Relaxed structures: Mn3NiF8

In Mn3NiF8, every Ni atom was replaced by Fe or Cu. Each began in the structure of Mn3NiF8, and the atoms and the lattice relaxed within its symmetry.

Mn3NiF8 (P2/m), spin-polarized, relaxed in AM05 (SIESTA):
{"group": "P2/m", "cell": {"a": 4.648, "b": 3.225, "c": 9.719, "beta": 90.16}, "sites": [["F", "2m", 0.2729, 0, 0.8431], ["F", "2m", 0.2796, 0, 0.3331], ["F", "2n", 0.2106, 0.5, 0.0831], ["F", "2n", 0.2259, 0.5, 0.5895], ["Mn", "1c", 0, 0, 0.5], ["Mn", "2n", 0.4993, 0.5, 0.7584], ["Ni", "1a", 0, 0, 0]]}

Mn3FeF8 (P2/m), spin-polarized, relaxed in AM05 (SIESTA):
{"group": "P2/m", "cell": {"a": 4.892, "b": 3.247, "c": 9.387, "beta": 90.24}, "sites": [["F", "2m", 0.3218, 0, 0.1344], ["F", "2m", 0.3335, 0, 0.6388], ["F", "2n", 0.1697, 0.5, 0.3864], ["F", "2n", 0.1708, 0.5, 0.8892], ["Fe", "1a", 0, 0, 0], ["Mn", "1c", 0, 0, 0.5], ["Mn", "2n", 0.4988, 0.5, 0.2465]]}

Mn3CuF8 (P2/m), spin-polarized, unstable to distortion according to a learned potential, relaxed in AM05 (SIESTA):
{"group": "P2/m", "cell": {"a": 4.844, "b": 3.265, "c": 9.279, "beta": 90.43}, "sites": [["Cu", "1a", 0, 0, 0], ["F", "2m", 0.3171, 0, 0.8567], ["F", "2m", 0.3301, 0, 0.359], ["F", "2n", 0.1806, 0.5, 0.6116], ["F", "2n", 0.1887, 0.5, 0.1092], ["Mn", "1c", 0, 0, 0.5], ["Mn", "2n", 0.4984, 0.5, 0.7568]]}
